Relaxed structures: Mg2SnS3

In Mg2SnS3, every S atom was replaced by Se or Te. Each began in the structure of Mg2SnS3, and the atoms and the lattice relaxed within its symmetry.

Mg2SnS3 (Immm), relaxed in PBE (VASP):
{"group": "Immm", "cell": {"a": 3.812, "b": 5.565, "c": 11.612}, "sites": [["Mg", "4i", 0, 0, 0.1666], ["S", "2b", 0, 0.5, 0.5], ["S", "4j", 0, 0.5, 0.1843], ["Sn", "2c", 0, 0, 0.5]]}

Mg2SnSe3 (Immm), relaxed in PBE (VASP):
{"group": "Immm", "cell": {"a": 4.009, "b": 5.803, "c": 12.13}, "sites": [["Mg", "4i", 0, 0, 0.1659], ["Se", "2b", 0, 0.5, 0.5], ["Se", "4j", 0, 0.5, 0.1821], ["Sn", "2c", 0, 0, 0.5]]}

Mg2SnSe3 (Immm), relaxed in PBE+D3(BJ) (CP2K):
{"group": "Immm", "cell": {"a": 3.99, "b": 5.744, "c": 12.042}, "sites": [["Mg", "4i", 0, 0, 0.1665], ["Se", "2b", 0, 0.5, 0.5], ["Se", "4j", 0, 0.5, 0.1811], ["Sn", "2c", 0, 0, 0.5]]}

Mg2SnTe3 (Immm), relaxed in PBE (VASP):
{"group": "Immm", "cell": {"a": 4.33, "b": 6.178, "c": 12.981}, "sites": [["Mg", "4i", 0, 0, 0.1645], ["Sn", "2c", 0, 0, 0.5], ["Te", "2b", 0, 0.5, 0.5], ["Te", "4j", 0, 0.5, 0.1779]]}

Mg2SnSe3 (Immm), held on the lattice of Mg2SnS3, relaxed in PBEsol (our DFT code):
{"group": "Immm", "cell": {"a": 3.776, "b": 5.49, "c": 11.488}, "sites": [["Mg", "4i", 0, 0, 0.163], ["Se", "2b", 0, 0.5, 0.5], ["Se", "4j", 0, 0.5, 0.1819], ["Sn", "2c", 0, 0, 0.5]]}

Mg2SnSe3 (Immm), held on the lattice of Mg2SnS3, relaxed in PBE (VASP):
{"group": "Immm", "cell": {"a": 3.812, "b": 5.565, "c": 11.612}, "sites": [["Mg", "4i", 0, 0, 0.1632], ["Se", "2b", 0, 0.5, 0.5], ["Se", "4j", 0, 0.5, 0.1827], ["Sn", "2c", 0, 0, 0.5]]}
